Ta5WMn4 (P4/mmm)

The starting structure is a calculated one from the Alexandria database (agm003647846).

Our DFT code relaxed the cell in r2SCAN, with our DFT code's soft PAW datasets, plane waves to 500 eV, Gaussian smearing of 0.1 eV. A copy was also relaxed with the hybrid HSE06 (our DFT code), PBEsol (GPAW) and the machine-learned potential SevenNet-l3i5.

Computing times, on virtual CPUs of a shared AMD EPYC server
Method | k-points | One run
r2SCAN (our DFT code) | 10×10×2 | 58 s on 1 CPU
r2SCAN (VASP) | 10×10×2 | not given
PBEsol (GPAW) | 10×10×2 | not given
rMS-RPBEl (VASP) | 10×10×2 | not given
r2SCAN+rVV10 (our DFT code) | 10×10×2 | 35 s on 1 CPU
HSE06 (our DFT code) | 10×10×2 | 43 s on 6 CPUs
HISS (our DFT code) | 10×10×2 | 38 s on 6 CPUs
SevenNet-l3i5 | n/a | under 1 s on 1 CPU
One run is the wall time to compute the 10-atom cell from scratch, at fixed geometry with those k-points, plus any analysis of its bands, orbitals and charges, which differs between methods.

The properties listed below are for a state with no moment on Mn. The formation energy's elemental references include antiferromagnetic fcc Mn. HSE06 tends to make a metal's bands too wide and its moments too large, so a GGA is often nearer to measurement. The density of states is a broadened average over interpolated bands, and can be 20% or more from the value at the Fermi level itself. The k-mesh alone can make changes of about 3% in the density of states, so its trend here is hardly resolved.

{"space_group": "P4/mmm (No. 123)", "abc_angstrom": [3.081, 3.081, 15.505], "angles": [90, 90, 90], "sites": [["Mn", "2h", 0.5, 0.5, 0.0976], ["Mn", "2h", 0.5, 0.5, 0.2928], ["Ta", "1a", 0, 0, 0], ["Ta", "2g", 0, 0, 0.1952], ["Ta", "2g", 0, 0, 0.3913], ["W", "1d", 0.5, 0.5, 0.5]]}

Property | r2SCAN | HSE06 | PBEsol | SevenNet-l3i5
Formation energy (eV/atom) | −0.094 | 0.310 | −0.205 | −0.183
Volume per atom (Å³) | 14.72 | 14.72 | 14.51 | 15.12
Bulk modulus (GPa) | n/a | 254 | n/a | 259
Density of states at E_F (states/eV per atom) | 0.46 | 0.35 | 0.51 | n/a
Highest phonon at Γ (cm⁻¹) | n/a | 334 | n/a | 235

It has no band gap in r2SCAN, and the states at the Fermi level are mainly Mn d and W d. It has none in HSE06 or HISS either.

At 0 K, HSE06 finds no imaginary vibration at the zone centre.